Computed properties of Hg2Ga2O5 (R3m)

Hg2Ga2O5 was derived from Cd2In2O5 (R3m) by replacing In by Ga, then replacing Cd by Hg.

The geometry is from r2SCAN (our DFT code, 500 eV cutoff) under symmetry constraints. Values from PBEsol (our DFT code), the machine-learned potential MACE-MPA-0+D3(BJ) and the hybrid HSE06 (our DFT code) follow a separate relaxation.

Computing times, on virtual CPUs of a shared AMD EPYC server
Method | k-points | One run
r2SCAN (our DFT code) | 8×8×8 | 98 s on 1 CPU
PBEsol (our DFT code) | 8×8×8 | 55 s on 1 CPU
SCAN (VASP) | 8×8×8 | not given
TASK (VASP) | 8×8×8 | not given
HSE06 (our DFT code) | 5×5×5 | 64 s on 2 CPUs
HSE12 (our DFT code) | 5×5×5 | 70 s on 2 CPUs
MACE-MPA-0+D3(BJ) | n/a | under 1 s on 1 CPU
One run is the wall time to compute the 9-atom cell from scratch, at fixed geometry with those k-points, plus any analysis of its bands, orbitals and charges, which differs between methods. Semilocal runs correct the energies, forces and stresses of HSE06 (our DFT code) and HSE12 (our DFT code) for a coarse k-mesh, and a single run's time leaves them out.

data_Hg2Ga2O5
_symmetry_space_group_name_H-M 'R3m'
_symmetry_Int_Tables_number 160
_cell_length_a 3.244
_cell_length_b 3.244
_cell_length_c 37.961
_cell_angle_alpha 90
_cell_angle_beta 90
_cell_angle_gamma 120
loop_
_atom_site_label
_atom_site_fract_x
_atom_site_fract_y
_atom_site_fract_z
O1 0 0 0.9201
O2 0 0 0.7776
O3 0 0 0.6388
O4 0 0 0.5347
O5 0 0 0.0626
Hg1 0 0 0.0037
Hg2 0 0 0.8364
Ga1 0 0 0.5867
Ga2 0 0 0.4201

Hg has 4 O at 2.22 to 2.24 Å.

Property | r2SCAN | PBEsol | MACE-MPA-0+D3(BJ) | HSE06
Formation energy (eV/atom) | −1.118 | −1.050 | −1.198 | −0.980
Volume per atom (Å³) | 12.82 | 12.81 | 13.23 | 12.81
Bulk modulus (GPa) | n/a | 141 | 130 | n/a
Shear modulus (GPa) | n/a | 22 | 26 | n/a
Debye temperature from elasticity (K) | n/a | 225 | 245 | n/a
Highest TO phonon at Γ (cm⁻¹) | 610 | 598 | 560 | n/a

It has no band gap in r2SCAN.

At 0 K, r2SCAN finds no imaginary vibration at the zone centre.